FeCu4Se4 (I-42m)

This crystal was modelled from FeCu4S4 (I-42m) by replacing S by Se.

We optimised the atoms and lattice with plane-wave r2SCAN in VASP, keeping the symmetry. For comparison we relaxed it with PBEsol (GPAW) and the machine-learned potential MACE-MPA-0.

Computing times, on virtual CPUs of a shared AMD EPYC server
Method | k-points | One run
r2SCAN (VASP) | 8×8×8 | not given
PBEsol (GPAW) | 8×8×8 | 3 min on 8 CPUs
rMS-RPBEl (VASP) | 8×8×8 | not given
HSE06 (VASP) | 4×4×4 | not given
MACE-MPA-0 | n/a | under 1 s on 1 CPU
PBEsol+DMFT (w2dynamics) | 6×6×6 | not given
One run is the wall time to compute the 9-atom cell from scratch, at fixed geometry with those k-points, plus any analysis of its bands, orbitals and charges, which differs between methods. DMFT's k-points and times are for primitive cells, which can have fewer atoms, and one run covers its bands and all the iterations of its loop.

r2SCAN tends to overstate a metal's moments. The density of states is a broadened average over interpolated bands, and can be 20% or more from the value at the Fermi level itself. The spins were started parallel, and another order may lie lower.

Tetragonal, I-42m (No. 121), with a = 5.563 Å, c = 11.156 Å
Se 8i (0.248, 0.248, 0.3748)
Fe 2a (0, 0, 0)
Cu 4c (0, 1/2, 0), 4e (0, 0, 0.2440)

Property | r2SCAN | PBEsol | MACE-MPA-0
Formation energy (eV/atom) | −0.276 | −0.158 | −0.177
Spin moment per atom (μB) | 0.44 | 0.44 | n/a
Volume per atom (Å³) | 19.18 | 18.67 | 19.81
Bulk modulus (GPa) | n/a | n/a | 53
Density of states within 0.4 eV of E_F (states/eV per atom) | 0.35 | 0.44 | n/a

It has no band gap in r2SCAN, and the states at the Fermi level are mainly Cu d and Se p. Dynamical mean-field theory (PBEsol+DMFT in w2dynamics; U = 6.6 eV and J = 0.82 eV on Fe d; a static U of 3 eV on Se p) describes the paramagnet at 600 K. Such results depend on U and J, and some true Mott insulators stay metals. The paramagnet is a bad metal, in which d electrons of Fe scatter too strongly to form quasiparticles, so it has no mass enhancement. It has unscreened d moments of up to 2.8 μB.

At 0 K, MACE-MPA-0 finds no imaginary vibration in a supercell of 72 atoms.